Relaxed structures: HfZrCN

One point defect at a time was put into HfZrCN: N vacancy; Zr vacancy; Hf-on-Zr antisite. The perfect cell has 28 atoms. Its lattice was held, and the atoms relaxed.

A neutral N vacancy in HfZrCN (R3m), 28-atom cell, relaxed in PBE (VASP):
{"group": "R3", "cell": {"a": 8.65, "c": 16.038}, "sites": [["C", "3a", 0, 0, 0.5699], ["C", "9b", 0.0473, 0.8088, 0.2363], ["C", "9b", 0.1418, 0.4279, 0.5698], ["Hf", "3a", 0, 0, 0.8218], ["Hf", "9b", 0.0457, 0.8083, 0.4885], ["Hf", "9b", 0.1353, 0.4214, 0.8241], ["N", "9b", 0.0471, 0.809, 0.7403], ["N", "9b", 0.1421, 0.4286, 0.073], ["Zr", "3a", 0, 0, 0.3208], ["Zr", "9b", 0.0466, 0.802, 0.9853], ["Zr", "9b", 0.1418, 0.429, 0.3208]]}

A neutral Hf-on-Zr antisite in HfZrCN (R3m), 28-atom cell, relaxed in PBE (VASP):
{"group": "R3", "cell": {"a": 8.65, "c": 16.038}, "sites": [["C", "3a", 0, 0, 0.2842], ["C", "9b", 0.0472, 0.8108, 0.9513], ["C", "9b", 0.1429, 0.4284, 0.2841], ["Hf", "3a", 0, 0, 0.0343], ["Hf", "3a", 0, 0, 0.5368], ["Hf", "9b", 0.0476, 0.8095, 0.2035], ["Hf", "9b", 0.143, 0.4286, 0.5367], ["N", "3a", 0, 0, 0.7876], ["N", "9b", 0.048, 0.8096, 0.4544], ["N", "9b", 0.1454, 0.4317, 0.7868], ["Zr", "9b", 0.0475, 0.8096, 0.7012], ["Zr", "9b", 0.143, 0.4286, 0.0344]]}
